Zr3Mo3C4 (C2)

The starting structure is that of Zr3N2 (R-3c), with half of the Zr replaced by Mo and N replaced by C in one ordered arrangement.

r2SCAN: meta-GGA DFT, gave the structure
HSE06: hybrid DFT, relaxed for itself

Computing times, on virtual CPUs of a shared AMD EPYC server
Method | k-points | One run
r2SCAN | 7×7×6 | 1.8 min on 1 CPU
r2SCAN+D3(BJ)-ATM | 7×7×6 | 82 s on 1 CPU
HSE06 | 7×7×6 | 85 s on 6 CPUs
One run is the wall time to compute the 10-atom cell from scratch, at fixed geometry with those k-points, plus any analysis of its bands, orbitals and charges, which differs between methods.

The formation energy's elemental references include diamond-cubic C. The resistivity is only the part that phonons cause in a perfect, ordered crystal, by the Boltzmann equation with harmonic phonons and no thermal expansion. In tests, half of 74 compounds measured 1.1 to 2 times r2SCAN's value, or 1.2 to 2.1 times PBEsol's, in part from their defects. A quarter measured more, carbides often several times as much, and a few about a third less than was computed. With a mean free path under about 3 nm a real metal's resistivity begins to saturate. That is left out, and may be why PBEsol puts titanium's and vanadium's about 25% high. Vanadium's is 60% high in r2SCAN, which makes its coupling too strong. The mean over directions is the inverse of the mean conductivity, and is near a polycrystal's value. HSE06 tends to make a metal's bands too wide and its moments too large, so a GGA is often nearer to measurement.

The crystal is monoclinic (C2). Its primitive cell in extended XYZ format, in Å:
10
Lattice="4.7365 -2.7566 -0.0018 4.7365 2.7566 -0.0018 -3.1596 0 5.1137" pbc="T T T"
C 4.636 1.388 1.338
C 1.678 1.388 3.772
C 3.248 -1.367 3.994
C 3.066 -1.367 1.116
Zr -0.005 0.493 2.535
Zr 6.318 0.493 2.576
Zr 4.736 -0.41 -0.002
Mo 3.157 0.331 2.555
Mo -1.637 -0.474 5.084
Mo 7.95 -0.474 0.026

At 0 K, r2SCAN finds no imaginary vibration in a supercell of 80 atoms.

Property | Method and value
Formation energy (eV/atom) | r2SCAN gives −0.450, HSE06 gives −0.415
Volume per atom (Å³) | r2SCAN gives 13.35, HSE06 gives 13.11
Resistivity from phonons at 300 K (mean over directions), in μΩ cm | r2SCAN gives 123.8

It has no band gap in r2SCAN, and the states at the Fermi level are mainly Mo d and Zr d. It has none in HSE06 either.